Relaxed structures: BeSO4

Biaxial strain was applied to BeSO4 in the (001) plane. Positive strain is tensile. The atoms and the rest of the lattice relaxed, so that the only stress is the imposed one.

BeSO4 (I-4), -2% biaxial strain in the (001) plane, relaxed in PBEsol (Quantum ESPRESSO):
{"group": "I-4", "cell": {"a": 4.437, "c": 7.009}, "sites": [["Be", "2d", 0, 0.5, 0.75], ["O", "8g", 0.1437, 0.2349, 0.8805], ["S", "2a", 0, 0, 0]]}

BeSO4 (I-4), -2% biaxial strain in the (001) plane, relaxed in LDA (VASP):
{"group": "I-4", "cell": {"a": 4.342, "c": 6.95}, "sites": [["Be", "2d", 0, 0.5, 0.75], ["O", "8g", 0.1498, 0.2357, 0.8803], ["S", "2a", 0, 0, 0]]}

BeSO4 (I-4), -1% biaxial strain in the (001) plane, relaxed in PBEsol (Quantum ESPRESSO):
{"group": "I-4", "cell": {"a": 4.482, "c": 6.969}, "sites": [["Be", "2d", 0, 0.5, 0.75], ["O", "8g", 0.1396, 0.2346, 0.8802], ["S", "2a", 0, 0, 0]]}

BeSO4 (I-4), -1% biaxial strain in the (001) plane, relaxed in LDA (VASP):
{"group": "I-4", "cell": {"a": 4.386, "c": 6.909}, "sites": [["Be", "2d", 0, 0.5, 0.75], ["O", "8g", 0.1457, 0.2353, 0.8799], ["S", "2a", 0, 0, 0]]}

BeSO4 (I-4), +1% biaxial strain in the (001) plane, relaxed in PBEsol (Quantum ESPRESSO):
{"group": "I-4", "cell": {"a": 4.573, "c": 6.893}, "sites": [["Be", "2d", 0, 0.5, 0.75], ["O", "8g", 0.1312, 0.2338, 0.8793], ["S", "2a", 0, 0, 0]]}

BeSO4 (I-4), +1% biaxial strain in the (001) plane, relaxed in LDA (VASP):
{"group": "I-4", "cell": {"a": 4.474, "c": 6.832}, "sites": [["Be", "2d", 0, 0.5, 0.75], ["O", "8g", 0.1375, 0.2346, 0.8791], ["S", "2a", 0, 0, 0]]}

BeSO4 (I-4), +2% biaxial strain in the (001) plane, relaxed in PBEsol (Quantum ESPRESSO):
{"group": "I-4", "cell": {"a": 4.618, "c": 6.855}, "sites": [["Be", "2d", 0, 0.5, 0.75], ["O", "8g", 0.127, 0.2334, 0.8789], ["S", "2a", 0, 0, 0]]}

BeSO4 (I-4), +2% biaxial strain in the (001) plane, relaxed in LDA (VASP):
{"group": "I-4", "cell": {"a": 4.519, "c": 6.792}, "sites": [["Be", "2d", 0, 0.5, 0.75], ["O", "8g", 0.1334, 0.2342, 0.8787], ["S", "2a", 0, 0, 0]]}

BeSO4 (I-4), +2% biaxial strain in the (001) plane, other dimensions held, relaxed in PBEsol (Quantum ESPRESSO):
{"group": "I-4", "cell": {"a": 4.618, "c": 6.931}, "sites": [["Be", "2d", 0, 0.5, 0.75], ["O", "8g", 0.1247, 0.234, 0.8797], ["S", "2a", 0, 0, 0]]}

BeSO4 (I-4), +2% biaxial strain in the (001) plane, other dimensions held, relaxed in LDA (VASP):
{"group": "I-4", "cell": {"a": 4.519, "c": 6.869}, "sites": [["Be", "2d", 0, 0.5, 0.75], ["O", "8g", 0.131, 0.2349, 0.8795], ["S", "2a", 0, 0, 0]]}
